Relaxed structures: WMo2CrN4

One point defect at a time was put into WMo2CrN4: N vacancy (next to 3 Cr and 3 Mo); Mo-on-Cr antisite. The perfect cell has 32 atoms. Its lattice was held, and the atoms relaxed.

WMo2CrN4 (P-3m1), relaxed in PBE (VASP):
{"group": "P-3m1", "cell": {"a": 2.838, "c": 11.132}, "sites": [["Cr", "1b", 0, 0, 0.5], ["Mo", "2c", 0, 0, 0.2607], ["N", "2d", "1/3", "2/3", 0.6154], ["N", "2d", "1/3", "2/3", 0.8658], ["W", "1a", 0, 0, 0]]}

A neutral N vacancy (next to 3 Cr and 3 Mo) in WMo2CrN4 (P-3m1), 32-atom cell, relaxed in PBE (VASP):
{"group": "P3m1", "cell": {"a": 5.677, "c": 11.132}, "sites": [["Cr", "1b", "1/3", "2/3", 0.5], ["Cr", "3d", 0.3469, 0.1735, 0.5027], ["Mo", "1b", "1/3", "2/3", 0.2611], ["Mo", "1b", "1/3", "2/3", 0.7386], ["Mo", "3d", 0.3314, 0.1657, 0.7398], ["Mo", "3d", 0.333, 0.1665, 0.2613], ["N", "1a", 0, 0, 0.1379], ["N", "1c", "2/3", "1/3", 0.6158], ["N", "1c", "2/3", "1/3", 0.8672], ["N", "3d", 0.002, 0.501, 0.1325], ["N", "3d", 0.1651, 0.3301, 0.6112], ["N", "3d", 0.1668, 0.3337, 0.8657], ["N", "3d", 0.5014, 0.0028, 0.3841], ["W", "1b", "1/3", "2/3", 0.9999], ["W", "3d", 0.332, 0.166, 0.0009]]}

A neutral Mo-on-Cr antisite in WMo2CrN4 (P-3m1), 32-atom cell, relaxed in PBE (VASP):
{"group": "P-3m1", "cell": {"a": 5.677, "c": 11.132}, "sites": [["Cr", "3f", 0, 0.5, 0.5], ["Mo", "1b", 0, 0, 0.5], ["Mo", "2c", 0, 0, 0.2562], ["Mo", "6i", 0.0014, 0.5007, 0.7413], ["N", "2d", "1/3", "2/3", 0.616], ["N", "2d", "1/3", "2/3", 0.8668], ["N", "6i", 0.1669, 0.3337, 0.1323], ["N", "6i", 0.1693, 0.3385, 0.3803], ["W", "1a", 0, 0, 0], ["W", "3e", 0, 0.5, 0]]}
